Relaxed structures: Si2GeO6

Biaxial strain was applied to Si2GeO6 in the (001) plane. Positive strain is tensile. Indices refer to the conventional cell of the ordered crystal (C222). On the hexagonal axes of the simpler crystal in which Ge and Si aren't told apart, (001) is of the type {0001}. The atoms and the rest of the lattice relaxed, so that the only stress is the imposed one.

Si2GeO6 (C222), -2% biaxial strain in the (001) plane, relaxed in LDA (VASP):
{"group": "C222", "cell": {"a": 5.008, "b": 8.804, "c": 5.786}, "sites": [["Ge", "2b", 0, 0.5, 0], ["O", "4h", 0, 0.2153, 0.5], ["O", "8l", 0.2103, 0.3971, 0.1743], ["Si", "4k", 0.25, 0.25, 0.3358]]}

Si2GeO6 (C222), +2% biaxial strain in the (001) plane, relaxed in LDA (VASP):
{"group": "C222", "cell": {"a": 5.213, "b": 9.163, "c": 5.501}, "sites": [["Ge", "2b", 0, 0.5, 0], ["O", "4h", 0, 0.2188, 0.5], ["O", "8l", 0.2046, 0.394, 0.1718], ["Si", "4k", 0.25, 0.25, 0.3356]]}

Si2GeO6 (C222), +2% biaxial strain in the (001) plane, other dimensions held, relaxed in LDA (VASP):
{"group": "C222", "cell": {"a": 5.213, "b": 9.163, "c": 5.647}, "sites": [["Ge", "2b", 0, 0.5, 0], ["O", "4h", 0, 0.219, 0.5], ["O", "8l", 0.2, 0.3931, 0.1733], ["Si", "4k", 0.25, 0.25, 0.3366]]}
